Relaxed structures: WReS4

Sheets with different numbers of (100) layers were taken from layered WReS4, stacked as in the bulk. Indices refer to the conventional cell of the ordered crystal (C2/m). On the hexagonal axes of the simpler crystal in which W and Re aren't told apart, (100) is of the type {0001}. Each sheet stands free in vacuum, and its atoms and in-plane lattice relaxed.

WReS4 (C2/m), relaxed in rev-vdW-DF2 (Quantum ESPRESSO):
{"group": "C2/m", "cell": {"a": 25.281, "b": 3.142, "c": 5.484, "beta": 102.3}, "sites": [["Re", "4i", 0.1249, 0.5, 0.9762], ["S", "4i", 0.0586, 0.5, 0.226], ["S", "4i", 0.0633, 0, 0.7286], ["S", "4i", 0.1867, 0, 0.8509], ["S", "4i", 0.1915, 0.5, 0.3555], ["W", "4i", 0.1251, 0, 0.4393]]}

A sheet of WReS4 (C2/m), 1 layer, relaxed in r2SCAN+D3(BJ) (VASP):
6
Lattice="3.1568 0 0 0 5.5229 0 0 0 16.2775" pbc="T T F"
S 1.578 4.591 6.524
S 0 1.844 6.646
Re 1.578 0.803 8.138
W 0 3.783 8.138
S 0 1.844 9.629
S 1.578 4.591 9.751

A sheet of WReS4 (C2/m), 1 layer, relaxed in rev-vdW-DF2 (Quantum ESPRESSO):
6
Lattice="3.1241 0 0 0 5.5123 0 0 0 16.2775" pbc="T T F"
S 1.562 4.585 6.484
S 0 1.842 6.629
Re 1.562 0.784 8.138
W 0 3.784 8.138
S 0 1.842 9.647
S 1.562 4.585 9.791

A sheet of WReS4 (C2/m), 2 layers, relaxed in r2SCAN+D3(BJ) (VASP):
12
Lattice="3.1575 0 0 0 5.5058 0 0 0 22.4417" pbc="T T F"
S 1.579 4.579 6.526
S 0 1.84 6.644
Re 1.579 0.809 8.136
W 0 3.768 8.139
S 0 1.837 9.639
S 1.579 4.581 9.751
S 0 3.634 12.691
S 1.579 0.872 12.803
Re 0 1.901 14.306
W 1.579 4.447 14.303
S 1.579 0.869 15.797
S 0 3.636 15.916

A sheet of WReS4 (C2/m), 2 layers, relaxed in rev-vdW-DF2 (Quantum ESPRESSO):
12
Lattice="3.1385 0 0 0 5.4917 0 0 0 22.4417" pbc="T T F"
S 1.569 4.569 6.485
S 0 1.832 6.616
Re 1.569 0.796 8.125
W 0 3.76 8.129
S 0 1.829 9.65
S 1.569 4.571 9.774
S 0 3.623 12.668
S 1.569 0.873 12.791
Re 0 1.906 14.317
W 1.569 4.434 14.313
S 1.569 0.871 15.826
S 0 3.625 15.957
